Relaxed structures: Ni3Sn

Hydrostatic pressure was applied to Ni3Sn. The atoms and the lattice relaxed at each pressure.

Ni3Sn (P63/mmc), relaxed in OFR2 (VASP):
{"group": "P6_3/mmc", "cell": {"a": 5.231, "c": 4.195}, "sites": [["Ni", "6h", 0.1595, 0.3189, 0.25], ["Sn", "2d", "1/3", "2/3", 0.75]]}

Ni3Sn (P63/mmc), at 2 GPa, relaxed in r2SCAN (VASP):
{"group": "P6_3/mmc", "cell": {"a": 5.231, "c": 4.197}, "sites": [["Ni", "6h", 0.1596, 0.3192, 0.25], ["Sn", "2d", "1/3", "2/3", 0.75]]}

Ni3Sn (P63/mmc), at 2 GPa, relaxed in PBEsol (VASP):
{"group": "P6_3/mmc", "cell": {"a": 5.213, "c": 4.18}, "sites": [["Ni", "6h", 0.1597, 0.3194, 0.25], ["Sn", "2d", "1/3", "2/3", 0.75]]}

Ni3Sn (P63/mmc), at 2 GPa, relaxed in OFR2 (VASP):
{"group": "P6_3/mmc", "cell": {"a": 5.213, "c": 4.182}, "sites": [["Ni", "6h", 0.1596, 0.3191, 0.25], ["Sn", "2d", "1/3", "2/3", 0.75]]}

Ni3Sn (P63/mmc), at 4 GPa, relaxed in r2SCAN (VASP):
{"group": "P6_3/mmc", "cell": {"a": 5.213, "c": 4.183}, "sites": [["Ni", "6h", 0.1597, 0.3194, 0.25], ["Sn", "2d", "1/3", "2/3", 0.75]]}

Ni3Sn (P63/mmc), at 4 GPa, relaxed in PBEsol (VASP):
{"group": "P6_3/mmc", "cell": {"a": 5.195, "c": 4.167}, "sites": [["Ni", "6h", 0.1598, 0.3195, 0.25], ["Sn", "2d", "1/3", "2/3", 0.75]]}

Ni3Sn (P63/mmc), at 4 GPa, relaxed in OFR2 (VASP):
{"group": "P6_3/mmc", "cell": {"a": 5.196, "c": 4.17}, "sites": [["Ni", "6h", 0.1597, 0.3193, 0.25], ["Sn", "2d", "1/3", "2/3", 0.75]]}

Ni3Sn (P63/mmc), at 8 GPa, relaxed in r2SCAN (VASP):
{"group": "P6_3/mmc", "cell": {"a": 5.18, "c": 4.159}, "sites": [["Ni", "6h", 0.1598, 0.3197, 0.25], ["Sn", "2d", "1/3", "2/3", 0.75]]}

Ni3Sn (P63/mmc), at 8 GPa, relaxed in PBEsol (VASP):
{"group": "P6_3/mmc", "cell": {"a": 5.162, "c": 4.143}, "sites": [["Ni", "6h", 0.1599, 0.3198, 0.25], ["Sn", "2d", "1/3", "2/3", 0.75]]}

Ni3Sn (P63/mmc), at 8 GPa, relaxed in OFR2 (VASP):
{"group": "P6_3/mmc", "cell": {"a": 5.163, "c": 4.147}, "sites": [["Ni", "6h", 0.1598, 0.3196, 0.25], ["Sn", "2d", "1/3", "2/3", 0.75]]}
